Orthorhombic HfCo2Al2 from first principles

The starting structure is that of Fe2HfSi2 (Pbcm), with Fe replaced by Co, and Si replaced by Al.

Method
VASP relaxed the atoms and the lattice in PBE, with PBE PAW potentials (Al, Co, Hf_pv), a 520 eV cutoff, Gaussian smearing of 0.1 eV and 4×4×5 k-points along the computed cell's own vectors. The spins are collinear and spin–orbit coupling is left out, so no moment has an orbital part. An atom's moment is the part within a sphere round it, so the atoms' moments needn't add up to the cell's. In a test, such moments on V to Ni lay typically 0.2 to 0.4 μB from measured ordered moments. In a test, a search of spin orders like the one below ended with antiparallel spins for three in four known antiferromagnets, and with parallel ones for seven in eight ferromagnets.

Computing times, on virtual CPUs of a shared Intel Xeon server
Method | k-points | Work | Runs | Total CPU time
PBE (VASP) | 4×4×5 | 1 cell of 20 atoms, relaxed | 7 | 5.1 h
A total includes any relaxation, mostly from another method's geometry, and further runs for band edges, spin states, other properties or references, whose cells and meshes can differ.

The PBE formation energy is against the pure elements, each relaxed by the same method, and has no fitted corrections. In a test on known compounds, such values lay typically 0.05 eV per atom from measured enthalpies, and over 0.18 in one case of ten. It doesn't show whether the crystal is stable against other compounds.

Structure
The crystal is orthorhombic (Pbcm). Its 20-atom cell in extended XYZ format, in Å:
20
Lattice="7.711 0 0 0 7.1775 0 0 0 5.1219" pbc="T T T"
Al 4.486 3.938 3.841
Al 3.225 3.239 1.28
Al 3.225 0.349 3.841
Al 4.486 6.828 1.28
Al 0.479 5.383 0
Al 7.232 1.794 2.561
Al 7.232 1.794 0
Al 0.479 5.383 2.561
Co 6.864 3.772 3.841
Co 0.847 3.406 1.28
Co 0.847 0.183 3.841
Co 6.864 6.994 1.28
Co 2.939 5.383 0
Co 4.772 1.794 2.561
Co 4.772 1.794 0
Co 2.939 5.383 2.561
Hf 5.879 6.585 3.841
Hf 1.832 0.592 1.28
Hf 1.832 2.997 3.841
Hf 5.879 4.181 1.28

Spin moments in μB, in the same order of atoms:
PBE: 0.01 −0.01 −0.01 0.01 0.00 0.00 0.00 0.00 −0.05 0.05 0.05 −0.05 0.68 −0.68 −0.68 0.68 0.01 −0.01 −0.01 0.01

Results
Property | Method and value
Net spin moment of the 20-atom cell | PBE gives 0.00 μB
Formation energy | PBE gives −0.499 eV/atom
Volume | PBE gives 14.17 Å³ per atom

In PBE the state given has antiparallel spins that cancel, and no gap or one of under 0.1 eV. Its spins started with sizes of 2.5 μB on Co. The crystal was first relaxed from a start with parallel spins, and two other patterns of signs were then tried at that geometry. The lower lay 5 meV per atom of Co below the first state, so it was relaxed in its turn and is the one given. The first had no atom with a moment of 0.1 μB or more, with a net moment of 0.02 μB for this cell. So small a difference leaves the true order open. The relaxation kept the symmetry of the atoms and their starting spins. Any distortions of under 0.02 Å were then averaged out.